Crystal record: Cd3ZnTe4 (R3m)

Cd3ZnTe4 was built from Cd3ZnS4 (R3m; itself made from CdS by substitution) by replacing S by Te.

Method
The geometry is from r2SCAN (our DFT code, 500 eV cutoff) under symmetry constraints. Single-point runs followed with the hybrid HSE06 (our DFT code).

Computing times, on virtual CPUs of a shared AMD EPYC server
Method | k-points | One run
r2SCAN (our DFT code) | 7×7×7 | 2.6 min on 1 CPU
r2SCAN+SOC (our DFT code) | 7×7×7 | 4.3 min on 4 CPUs
LMBJ (VASP) | 7×7×7 | not given
HSE06 (our DFT code) | 4×4×4 | 1.9 min on 4 CPUs
DD-RSH-CAM (VASP) | 4×4×4 | not given
One run is the wall time to compute the 8-atom cell from scratch, at fixed geometry with those k-points, plus any analysis of its bands, orbitals and charges, which differs between methods. One run of DD-RSH-CAM (VASP) leaves out the run for its permittivity.

Spin-orbit coupling is left out of the properties listed below, though the crystal holds Te. For the thermal conductivity, force constants were fitted to randomly displaced supercells, with k-meshes of their own, for the phonons' Boltzmann equation with three-phonon, four-phonon and isotope scattering. The crystal is perfect, ordered and at its 0 K volume, and conduction and scattering by electrons are left out. With r2SCAN or PBEsol, half of about 90 measured crystals came within a fifth and nine in ten within a factor of 2, not counting the softest and most anharmonic, for which no value is given. A random alloy can conduct several times less than an ordered one, and tens of times less if its masses differ widely. A learned potential lacks long-range dipole forces, and is typically 10 to 25% from DFT.

Properties
Method | Band gap (eV) | Formation energy (eV/atom) | Volume per atom (Å³) | Mean lattice thermal conductivity at 300 K (W/(m K))
r2SCAN | 1.15 | −0.551 | 33.55 | 3.98
HSE06 | 1.54 | n/a | n/a | n/a

In r2SCAN the gap is direct; the valence edge is mainly Te p; the conduction edge is mainly Cd s, Zn s and Te s. Local-orbital PBEsol in the program SIESTA disagrees on the formation energy, giving −0.294 eV/atom. BLYP in the program VASP disagrees on the band gap, giving 0.59 eV.

Stability
At 0 K, r2SCAN finds no imaginary vibration at the zone centre.

Structure
The crystal is trigonal, R3m (No. 160, hexagonal axes), with a = 4.553 Å, c = 44.857 Å. Its sites are Te 3a (0, 0, 0.0659), 3a (0, 0, 0.8088), 3a (0, 0, 0.5610), 3a (0, 0, 0.3134); Zn 3a (0, 0, 0.7498); Cd 3a (0, 0, 0.0027), 3a (0, 0, 0.4980), 3a (0, 0, 0.2503).